Crystal record: YTiPO (P4/nmm)

This crystal was derived from YRuPO (P4/nmm) by replacing Ru by Ti.

How was it computed?
The geometry is from r2SCAN (our DFT code, 500 eV cutoff) under symmetry constraints. Values from PBEsol (our DFT code) follow a separate relaxation.

Computing times, on virtual CPUs of a shared AMD EPYC server
Method | k-points | One run
r2SCAN (our DFT code) | 10×10×5 | 73 s on 1 CPU
PBEsol (our DFT code) | 10×10×5 | 42 s on 1 CPU
rSCAN (VASP) | 10×10×5 | not given
rMS-RPBEl (VASP) | 10×10×5 | not given
HSE06 (our DFT code) | 8×8×4 | 95 s on 4 CPUs
PBEsol+DMFT (w2dynamics) | 10×10×4 | not given
One run is the wall time to compute the 8-atom cell from scratch, at fixed geometry with those k-points, plus any analysis of its bands, orbitals and charges, which differs between methods. DMFT's k-points and times are for primitive cells, which can have fewer atoms, and one run covers its bands and all the iterations of its loop.

The formation energy's elemental references include orthorhombic P. The resistivity is only the part that phonons cause in a perfect, ordered crystal, by the Boltzmann equation with harmonic phonons and no thermal expansion. In tests, half of 74 compounds measured 1.1 to 2 times r2SCAN's value, or 1.2 to 2.1 times PBEsol's, in part from their defects. A quarter measured more, carbides often several times as much, and a few about a third less than was computed. Oxides are less sure: in IrO₂, both functionals give only about a quarter of a clean crystal's value. The mean over directions is the inverse of the mean conductivity, and is near a polycrystal's value.

Where are the atoms?
The crystal is tetragonal (P4/nmm). Its primitive cell in POSCAR format:
YTiPO
1.0
3.9763 0 0
0 3.9763 0
0 0 8.4623
O P Y Ti
2 2 2 2
Direct
0 0 0.5
0.5 0.5 0.5
0.5 0 0.8302
0 0.5 0.1698
0.5 0 0.3751
0 0.5 0.6249
0 0 0
0.5 0.5 0

What does the calculation predict?
Property | r2SCAN | PBEsol
Formation energy (eV/atom) | −2.331 | −2.180
Volume per atom (Å³) | 16.72 | 16.18
Resistivity from phonons at 300 K (mean over directions), in μΩ cm | n/a | 43.6
Bulk modulus (GPa) | n/a | 99

It has no band gap in r2SCAN, and the states at the Fermi level are mainly Ti d. It has none in HSE06 either. Dynamical mean-field theory (PBEsol+DMFT in w2dynamics; U = 4.6 eV and J = 0.57 eV on Ti d; a static U of 8 eV on O p and 2 eV on P p) describes the paramagnet at 600 K. Such results depend on U and J, and some true Mott insulators stay metals. The paramagnet is a Fermi liquid. It has a mass enhancement of 1.2 and no large unscreened d moment.

What is known of its stability?
At 0 K, r2SCAN finds an imaginary vibration in a supercell of 576 atoms, which may only come from too few k-points, though PBEsol finds no imaginary vibration in a supercell of 144 atoms.